C5H10N2Te2 (C2/c)

This crystal was derived from C5H10N2S2 (C2/c) by replacing S by Te. The last HSE06+D3 run on this cell left a force of 0.07 eV/Å, so it isn't at rest in the electronic state that this run found.

HSE06+D3: hybrid DFT (VASP), gave the structure
r2SCAN+D3(BJ): meta-GGA DFT (our DFT code), relaxed for itself
MN15-L: meta-GGA DFT (VASP), at the HSE06+D3 geometry

Computing times, on virtual CPUs of a shared AMD EPYC server
Method | k-points | One run
HSE06+D3 (VASP) | 2×2×2 | not given
r2SCAN+D3(BJ) (our DFT code) | 3×3×3 | 51 s on 1 CPU
MN15-L (VASP) | 3×3×3 | not given
r2SCAN+D3(BJ) (VASP) | 3×3×3 | not given
r2SCANh (VASP) | 2×2×2 | not given
One run is the wall time to compute the 38-atom cell from scratch, at fixed geometry with those k-points, plus any analysis of its bands, orbitals and charges, which differs between methods. Semilocal runs correct the energies, forces and stresses of HSE06+D3 (VASP) for a coarse k-mesh, and a single run's time leaves them out.

Spin-orbit coupling is left out of the properties listed below, though the crystal holds Te. The formation energy's elemental references include diamond-cubic C. HSE06+D3 (VASP): In tests on layered crystals, this functional mostly had a layer's own lattice within 1%, but put the layers 2 to 3% too far apart. MN15-L is a nonseparable meta-GGA of the Minnesota family, fitted mostly to molecules. MN15-L typically makes a semiconductor's gap 0.5 eV too narrow. The HSE06+D3 k-mesh is coarse, which can put its gap about 0.1 eV off.

Band gap (eV): HSE06+D3 gives 2.33, r2SCAN+D3(BJ) gives 1.60, MN15-L gives 1.49
Formation energy (eV/atom): r2SCAN+D3(BJ) gives 0.017
Volume per atom (Å³): HSE06+D3 gives 11.00, r2SCAN+D3(BJ) gives 10.81
Harmonic-mean hole mass (m_e): r2SCAN+D3(BJ) gives 1.12

In HSE06+D3 the valence edge is mainly Te p. The machine-learned potential SevenNet-0+D3(BJ) has no result, as it relaxes the crystal to another structure.

At 0 K, rVV10 in our DFT code finds almost no stiffness against one strain.

The crystal is monoclinic, C2/c (No. 15), with a = 10.665 Å, b = 9.984 Å, c = 7.852 Å, β = 90.4°. Its sites are H 8f (0.0628, 0.677, 0.062), 8f (0.2401, 0.309, 0.255), 8f (0.2210, 0.179, 0.099), 8f (0.4469, 0.306, 0.093), 8f (0.0658, 0.450, 0.321); C 8f (0.1750, 0.238, 0.197), 8f (0.0041, 0.247, 0.501), 4e (0, 0.387, 1/4); N 8f (0.0699, 0.308, 0.129); Te 8f (0.1381, 0.095, 0.408).